Relaxed structures: MnCo2Si

Biaxial strain was applied to MnCo2Si in the (001) plane. Positive strain is tensile. The atoms and the rest of the lattice relaxed, so that the only stress is the imposed one.

MnCo2Si (Fm-3m), -1.6% biaxial strain in the (001) plane, spin-polarized, relaxed in PBEsol (VASP):
{"group": "I4/mmm", "cell": {"a": 3.868, "c": 5.666}, "sites": [["Co", "4d", 0, 0.5, 0.25], ["Mn", "2a", 0, 0, 0], ["Si", "2b", 0, 0, 0.5]]}

MnCo2Si (Fm-3m), -0.8% biaxial strain in the (001) plane, spin-polarized, relaxed in PBEsol (VASP):
{"group": "I4/mmm", "cell": {"a": 3.9, "c": 5.612}, "sites": [["Co", "4d", 0, 0.5, 0.25], ["Mn", "2a", 0, 0, 0], ["Si", "2b", 0, 0, 0.5]]}

MnCo2Si (Fm-3m), +0.8% biaxial strain in the (001) plane, spin-polarized, relaxed in PBEsol (VASP):
{"group": "I4/mmm", "cell": {"a": 3.963, "c": 5.51}, "sites": [["Co", "4d", 0, 0.5, 0.25], ["Mn", "2a", 0, 0, 0], ["Si", "2b", 0, 0, 0.5]]}

MnCo2Si (Fm-3m), +1.6% biaxial strain in the (001) plane, spin-polarized, relaxed in PBEsol (VASP):
{"group": "I4/mmm", "cell": {"a": 3.994, "c": 5.465}, "sites": [["Co", "4d", 0, 0.5, 0.25], ["Mn", "2a", 0, 0, 0], ["Si", "2b", 0, 0, 0.5]]}

MnCo2Si (Fm-3m), +1.6% biaxial strain in the (001) plane, spin-polarized, relaxed in LDA (Quantum ESPRESSO):
{"group": "I4/mmm", "cell": {"a": 3.955, "c": 5.407}, "sites": [["Co", "4d", 0, 0.5, 0.25], ["Mn", "2a", 0, 0, 0], ["Si", "2b", 0, 0, 0.5]]}

MnCo2Si (Fm-3m), +1.6% biaxial strain in the (001) plane, other dimensions held, spin-polarized, relaxed in PBEsol (VASP):
{"group": "I4/mmm", "cell": {"a": 3.994, "c": 5.56}, "sites": [["Co", "4d", 0, 0.5, 0.25], ["Mn", "2a", 0, 0, 0], ["Si", "2b", 0, 0, 0.5]]}
